Monoclinic ScAlB2N4 from first principles

ScAlB2N4 was derived from InBN2 (Pmn21; itself made from InN by substitution) by replacing In by Al, then replacing 50% of the Al by Sc in an ordered pattern.

PBEsol: plane-wave DFT (VASP), gave the structure
G0W0@PBE: many-body GW (VASP), at the PBEsol geometry
PET-MAD-S 1.6+D3(BJ): machine-learned potential, relaxed for itself
r2SCAN: meta-GGA DFT (GPAW), at the PBEsol geometry

Computing times, on virtual CPUs of a shared server
Method | k-points | One run
PBEsol (VASP) | 9×5×6 | not given
r2SCAN (GPAW) | 9×5×6 | 3.1 min on 4 CPUs
B3LYP (Quantum ESPRESSO) | 5×3×3 | not given
G0W0@PBE (VASP) | 4×2×3 | not given
PET-MAD-S 1.6+D3(BJ) | n/a | under 1 s on 1 CPU
One run is the wall time to compute the 8-atom cell from scratch, at fixed geometry with those k-points, plus any analysis of its bands, orbitals and charges, which differs between methods.

The G0W0@PBE gap is rough, as its k-mesh is coarse.

The crystal is monoclinic (Pm). Its primitive cell in POSCAR format:
ScAlB2N4
1.0
2.8702 0 0
0 5.3549 -0.1005
0 -0.0903 4.4299
B N Sc Al
2 4 1 1
Direct
0.5 0.5865 0.9857
0 0.4163 0.4978
0.5 0.5335 0.3436
0 0.4816 0.8351
0 0.1108 0.4575
0.5 0.8638 0.9255
0 0.1208 0.9851
0.5 0.8867 0.4897

Sc has 5 N at 2.00 to 2.34 Å; Al has 4 N at 1.88 to 1.98 Å; B has 4 N at 1.52 to 1.72 Å.

Band gap (eV): PBEsol gives 1.94, G0W0@PBE gives 3.27, r2SCAN gives 2.36
Formation energy (eV/atom): PBEsol gives −1.103, PET-MAD-S 1.6+D3(BJ) gives −1.184
Volume per atom (Å³): PBEsol gives 8.51, PET-MAD-S 1.6+D3(BJ) gives 8.48
Mean static permittivity: PBEsol gives 14.0
Bulk modulus (GPa): PBEsol gives 219, PET-MAD-S 1.6+D3(BJ) gives 217
Harmonic-mean electron mass (m_e): PBEsol gives 0.876, r2SCAN gives 0.867

In PBEsol the gap is indirect; the valence edge is mainly N p.

At 0 K, PBEsol finds no imaginary vibration at the zone centre.